Relaxed structures: NaMnP

The amount of S in NaMnP was varied, by putting it in place of one P atom in cells of 24 and 12 atoms. In each cell the atoms and the lattice relaxed.

NaMnP (P4/nmm), spin-polarized, relaxed in PBE (VASP):
{"group": "P4/nmm", "origin": 2, "cell": {"a": 3.755, "c": 7.083}, "sites": [["Mn", "2a", 0.25, 0.75, 0], ["Na", "2c", 0.25, 0.25, 0.3544], ["P", "2c", 0.25, 0.25, 0.8126]]}

S substituting for P in NaMnP (P4/nmm), 12.5% S, spin-polarized, relaxed in PBE (VASP):
{"group": "I4mm", "cell": {"a": 7.492, "c": 14.202}, "sites": [["Mn", "8d", 0, 0.2486, 0.0002], ["Mn", "8d", 0, 0.251, 0.4998], ["Na", "2a", 0, 0, 0.3256], ["Na", "2a", 0, 0, 0.8223], ["Na", "4b", 0, 0.5, 0.3231], ["Na", "8c", 0.2485, 0.2485, 0.677], ["P", "2a", 0, 0, 0.5923], ["P", "4b", 0, 0.5, 0.094], ["P", "8c", 0.2497, 0.2497, 0.9058], ["S", "2a", 0, 0, 0.0943]]}

S substituting for P in NaMnP (P4/nmm), 25% S, spin-polarized, relaxed in PBE (VASP):
12
Lattice="-3.7269 3.7269 0 -3.7269 -3.7269 0 3.7269 0 7.195" pbc="T T T"
P -1.863 0 1.341
S -5.59 0 1.383
Na -3.727 -1.863 2.545
Na -3.727 1.863 2.545
Na -1.863 0 4.634
Na 1.863 0 4.692
P 0 -1.863 5.825
P 0 1.863 5.825
Mn -1.863 -1.847 7.192
Mn -3.711 0 7.192
Mn -0.016 0 7.192
Mn -1.863 1.847 7.192
